HfV2C (Cmmm)

HfV2C was modelled from HfTi2C (Cmmm) by replacing Ti by V.

Our DFT code relaxed the cell in r2SCAN, with our DFT code's soft PAW datasets, plane waves to 500 eV, Gaussian smearing of 0.1 eV. A copy was also relaxed with PBEsol (our DFT code).

Computing times, on virtual CPUs of a shared AMD EPYC server
Method | k-points | One run
r2SCAN (our DFT code) | 9×9×12 | 38 s on 1 CPU
PBEsol (our DFT code) | 9×9×12 | 32 s on 1 CPU
MVS (VASP) | 9×9×12 | not given
LAK (VASP) | 9×9×12 | not given
HSE06 (our DFT code) | 7×7×10 | 43 s on 2 CPUs
PBEsol+DMFT (w2dynamics) | 16×12×12 | not given
One run is the wall time to compute the 4-atom cell from scratch, at fixed geometry with those k-points, plus any analysis of its bands, orbitals and charges, which differs between methods. DMFT's k-points and times are for primitive cells, which can have fewer atoms, and one run covers its bands and all the iterations of its loop.

The formation energy's elemental references include diamond-cubic C. The plasma energy is the unscreened one, from the bands' slopes on the Fermi surface, which was sampled on a fine grid of its own, and not on the k-mesh. It is not the plasmon's energy, which is shifted by transitions between bands. Among metals that have been measured, Drude fits to optical data mostly come within 10% of such values for simple and noble metals. They are up to about 40% lower for transition metals and their compounds, and lower still for strongly correlated ones. The mean over directions is a root mean square. Spin-orbit coupling can matter with Hf: in tests on metals with 5d elements, it lowered the plasma energy by 5% typically and 17% at most. The product ρλ of resistivity and mean free path follows from the Fermi surface alone, which was sampled on a fine grid of its own, and not on the k-mesh. It assumes one mean free path λ for all electrons, and gives neither ρ nor λ by itself. The smaller it is, the less resistivity a thin film's or wire's surfaces add. As a guide to real films it is rough: among metals that have been measured, fits to resistivity against thickness match it for some, and are larger for most, at times tenfold. The mean over directions is a harmonic one. Spin-orbit coupling can matter with Hf: in tests on W and Pt, it raised ρλ by 10 to 25%.

The crystal is orthorhombic (Cmmm). Its primitive cell in POSCAR format:
HfV2C
1.0
2.2901 -4.0225 0
2.2901 4.0225 0
0 0 2.9449
C V Hf
1 2 1
Direct
0.5 0.5 0
0.6706 0.3294 0.5
0.3294 0.6706 0.5
0 0 0

At 0 K, PBEsol finds an imaginary vibration in a supercell of 144 atoms, which may only come from too few k-points.

Property | Method and value
Formation energy (eV/atom) | r2SCAN gives −0.437, PBEsol gives −0.381
Volume per atom (Å³) | r2SCAN gives 13.56, PBEsol gives 13.24
Drude plasma energy (mean over directions), in eV | r2SCAN gives 4.04, PBEsol gives 3.85
Resistivity times mean free path, ρλ (mean over directions), in 10⁻¹⁶ Ω m² | r2SCAN gives 11.6, PBEsol gives 11.7

It has no band gap in r2SCAN, and the states at the Fermi level are mainly V d and Hf d. It has none in HSE06 either. Dynamical mean-field theory (PBEsol+DMFT in w2dynamics; U = 4.9 eV and J = 0.64 eV on V d) describes the paramagnet at 600 K. Such results depend on U and J. The paramagnet is a Fermi liquid. It has a mass enhancement of 1.2 and no large unscreened d moment.